Relaxed structures: GeSi3

Films of GeSi3 with (11-20) faces were cut to different thicknesses. Hydrogen caps every broken bond. The in-plane lattice was held at the bulk's, and all atoms relaxed.

The (11-20) surface of GeSi3 (P3m1), 3.9 Å film, hydrogen-capped, relaxed in PBE:
16
Lattice="6.4355 0 0 0 6.7485 0 0 0 17.4789" pbc="T T F"
H 3.289 2.625 6.522
H 3.173 6.342 6.549
H 6.335 2.689 6.577
H 0.1 6.298 6.565
Si 0.393 3.394 7.808
Ge 2.801 3.382 7.784
Si 3.662 5.617 7.77
Si 6.022 5.604 7.795
Si 0.393 0.02 9.671
Ge 2.801 0.008 9.695
Si 3.662 2.242 9.709
Si 6.022 2.23 9.684
H 0.1 2.923 10.914
H 3.173 2.968 10.93
H 6.335 6.063 10.902
H 3.289 5.999 10.957

The (11-20) surface of GeSi3 (P3m1), 7.8 Å film, hydrogen-capped, relaxed in PBE:
24
Lattice="6.4355 0 0 0 6.7485 0 0 0 21.3752" pbc="T T F"
H 3.266 2.621 6.496
H 3.195 6.349 6.53
H 6.32 2.696 6.595
H 0.115 6.296 6.591
Si 0.388 3.39 7.83
Ge 2.8 3.381 7.766
Si 3.662 5.618 7.757
Si 6.025 5.608 7.821
Si 0.38 0.004 9.727
Si 6.029 2.241 9.73
Si 3.652 2.25 9.709
Ge 2.812 6.743 9.706
Si 0.38 3.378 11.648
Si 6.029 5.615 11.645
Ge 2.812 3.369 11.669
Si 3.652 5.624 11.666
Si 0.388 0.016 13.545
Ge 2.8 0.007 13.609
Si 3.662 2.244 13.618
Si 6.025 2.234 13.554
H 0.115 2.922 14.784
H 3.195 2.974 14.846
H 6.32 6.07 14.78
H 3.266 5.995 14.879

The (11-20) surface of GeSi3 (P3m1), 11.7 Å film, hydrogen-capped, relaxed in PBE:
32
Lattice="6.4355 0 0 0 6.7485 0 0 0 25.2714" pbc="T T F"
H 3.254 2.621 6.479
H 3.207 6.349 6.514
H 6.31 2.696 6.611
H 0.126 6.298 6.609
Si 3.662 5.618 7.745
Si 0.389 3.391 7.841
Ge 2.8 3.382 7.753
Si 6.025 5.609 7.834
Si 0.38 0.004 9.742
Si 3.653 2.249 9.696
Si 6.029 2.242 9.743
Ge 2.811 6.744 9.694
Si 0.375 3.375 11.67
Ge 2.811 3.37 11.656
Si 3.651 5.625 11.654
Si 6.032 5.62 11.669
Si 0.375 0.001 13.601
Si 6.032 2.246 13.603
Si 3.651 2.251 13.617
Ge 2.811 6.745 13.616
Si 0.38 3.378 15.53
Si 6.029 5.616 15.528
Ge 2.811 3.37 15.578
Si 3.653 5.624 15.576
Si 0.389 0.016 17.43
Si 6.025 2.234 17.438
Ge 2.8 0.008 17.518
Si 3.662 2.244 17.526
H 0.126 2.923 18.663
H 6.31 6.07 18.66
H 3.207 2.974 18.758
H 3.254 5.995 18.793

The (11-20) surface of GeSi3 (P3m1), 15.6 Å film, hydrogen-capped, relaxed in PBE:
40
Lattice="6.4355 0 0 0 6.7485 0 0 0 29.1676" pbc="T T F"
H 3.248 2.622 6.469
H 3.214 6.348 6.505
H 6.304 2.696 6.621
H 0.132 6.299 6.619
Ge 2.801 3.382 7.747
Si 3.663 5.618 7.739
Si 0.39 3.391 7.848
Si 6.025 5.609 7.841
Si 0.38 0.004 9.75
Si 3.653 2.249 9.688
Ge 2.811 6.745 9.686
Si 6.029 2.243 9.751
Ge 2.811 3.371 11.646
Si 3.651 5.625 11.645
Si 0.375 3.375 11.68
Si 6.032 5.621 11.679
Si 0.375 0 13.615
Si 6.032 2.247 13.616
Si 3.652 2.25 13.605
Ge 2.811 6.746 13.604
Si 0.375 3.375 15.553
Ge 2.811 3.372 15.564
Si 3.652 5.624 15.562
Si 6.032 5.621 15.552
Si 0.375 0.001 17.488
Si 6.032 2.247 17.489
Si 3.651 2.251 17.522
Ge 2.811 6.745 17.521
Si 0.38 3.378 19.418
Si 6.029 5.617 19.416
Ge 2.811 3.371 19.481
Si 3.653 5.623 19.479
Si 0.39 0.017 21.319
Si 6.025 2.235 21.327
Ge 2.801 0.008 21.421
Si 3.663 2.244 21.429
H 0.132 2.924 22.549
H 6.304 6.07 22.547
H 3.214 2.974 22.663
H 3.248 5.996 22.699
